Relaxed structures: Fe5Co6Si

Films of Fe5Co6Si with (001) faces were cut to different thicknesses. Each has the bulk's composition, and bare surfaces. Indices refer to the conventional cell of the ordered crystal (Immm). The in-plane lattice was held at the bulk's, and all atoms relaxed.

The (001) surface of Fe5Co6Si (Immm), 5.9 Å film, spin-polarized, relaxed in PBEsol:
12
Lattice="5.6053 0 0 0 3.9333 0 0 0 17.023" pbc="T T F"
Fe 0 0 6.523
Fe 2.803 0 6.496
Co 1.375 1.967 6.669
Co 4.23 1.967 6.669
Co 1.403 0 8.511
Co 4.202 0 8.511
Si 0 1.967 8.511
Fe 2.803 1.967 8.511
Co 1.375 1.967 10.354
Co 4.23 1.967 10.354
Fe 0 0 10.5
Fe 2.803 0 10.527

The (001) surface of Fe5Co6Si (Immm), 5.9 Å film, spin-polarized, relaxed in r2SCAN:
12
Lattice="5.6378 0 0 0 4.0012 0 0 0 17.023" pbc="T T F"
Fe 0 0 6.536
Fe 2.819 0 6.488
Co 1.4 2.001 6.606
Co 4.238 2.001 6.606
Co 1.414 0 8.511
Co 4.223 0 8.511
Si 0 2.001 8.511
Fe 2.819 2.001 8.511
Co 1.4 2.001 10.417
Co 4.238 2.001 10.417
Fe 0 0 10.487
Fe 2.819 0 10.535

The (001) surface of Fe5Co6Si (Immm), 11.8 Å film, spin-polarized, relaxed in PBEsol:
24
Lattice="5.6053 0 0 0 3.9333 0 0 0 22.9307" pbc="T T F"
Fe 0 0 6.482
Fe 2.803 0 6.472
Co 1.384 1.967 6.678
Co 4.222 1.967 6.678
Co 1.387 0 8.496
Co 4.219 0 8.496
Si 0 1.967 8.524
Fe 2.803 1.967 8.493
Fe 0 0 10.487
Fe 2.803 0 10.472
Co 1.392 1.967 10.475
Co 4.214 1.967 10.475
Fe 2.803 1.967 12.443
Co 1.411 0 12.455
Co 4.194 0 12.455
Fe 0 1.967 12.459
Fe 0 0 14.437
Si 2.803 0 14.407
Co 1.416 1.967 14.435
Co 4.189 1.967 14.435
Co 1.419 0 16.253
Co 4.186 0 16.253
Fe 2.803 1.967 16.449
Fe 0 1.967 16.458

The (001) surface of Fe5Co6Si (Immm), 11.8 Å film, spin-polarized, relaxed in r2SCAN:
24
Lattice="5.6378 0 0 0 4.0012 0 0 0 22.9307" pbc="T T F"
Fe 2.819 0 6.431
Fe 0 0 6.473
Co 1.403 2.001 6.583
Co 4.235 2.001 6.583
Co 1.406 0 8.475
Co 4.232 0 8.475
Si 0 2.001 8.478
Fe 2.819 2.001 8.451
Fe 0 0 10.458
Fe 2.819 0 10.463
Co 1.407 2.001 10.472
Co 4.231 2.001 10.472
Co 1.412 0 12.459
Co 4.226 0 12.459
Fe 0 2.001 12.468
Fe 2.819 2.001 12.473
Fe 0 0 14.479
Si 2.819 0 14.452
Co 1.413 2.001 14.456
Co 4.225 2.001 14.456
Co 1.416 0 16.348
Co 4.221 0 16.348
Fe 0 2.001 16.5
Fe 2.819 2.001 16.458

The (001) surface of Fe5Co6Si (Immm), 17.7 Å film, spin-polarized, relaxed in PBEsol:
36
Lattice="5.6053 0 0 0 3.9333 0 0 0 28.8384" pbc="T T F"
Fe 0 0 6.49
Fe 2.803 0 6.48
Co 1.382 1.967 6.679
Co 4.223 1.967 6.679
Co 1.385 0 8.5
Co 4.22 0 8.5
Si 0 1.967 8.524
Fe 2.803 1.967 8.494
Fe 0 0 10.499
Fe 2.803 0 10.473
Co 1.389 1.967 10.471
Co 4.216 1.967 10.471
Fe 2.803 1.967 12.418
Co 1.417 0 12.469
Co 4.188 0 12.469
Fe 0 1.967 12.458
Fe 0 0 14.419
Si 2.803 0 14.419
Co 1.438 1.967 14.419
Co 4.167 1.967 14.419
Co 1.417 0 16.37
Co 4.188 0 16.37
Fe 0 1.967 16.381
Fe 2.803 1.967 16.42
Fe 0 0 18.339
Fe 2.803 0 18.366
Co 1.389 1.967 18.368
Co 4.216 1.967 18.368
Co 1.385 0 20.339
Co 4.22 0 20.339
Si 0 1.967 20.314
Fe 2.803 1.967 20.345
Co 1.382 1.967 22.159
Co 4.223 1.967 22.159
Fe 0 0 22.348
Fe 2.803 0 22.359

The (001) surface of Fe5Co6Si (Immm), 17.7 Å film, spin-polarized, relaxed in r2SCAN:
36
Lattice="5.6378 0 0 0 4.0012 0 0 0 28.8384" pbc="T T F"
Fe 0 0 6.422
Fe 2.819 0 6.383
Co 1.403 2.001 6.534
Co 4.235 2.001 6.534
Co 1.406 0 8.429
Co 4.232 0 8.429
Si 0 2.001 8.427
Fe 2.819 2.001 8.403
Fe 0 0 10.412
Fe 2.819 0 10.416
Co 1.406 2.001 10.426
Co 4.232 2.001 10.426
Co 1.411 0 12.422
Co 4.227 0 12.422
Fe 0 2.001 12.416
Fe 2.819 2.001 12.419
Fe 0 0 14.419
Si 2.819 0 14.419
Co 1.417 2.001 14.419
Co 4.221 2.001 14.419
Co 1.411 0 16.416
Co 4.227 0 16.416
Fe 0 2.001 16.422
Fe 2.819 2.001 16.419
Fe 0 0 18.426
Fe 2.819 0 18.423
Co 1.406 2.001 18.412
Co 4.232 2.001 18.412
Co 1.406 0 20.409
Co 4.232 0 20.409
Si 0 2.001 20.411
Fe 2.819 2.001 20.436
Co 1.403 2.001 22.304
Co 4.235 2.001 22.304
Fe 0 0 22.416
Fe 2.819 0 22.455
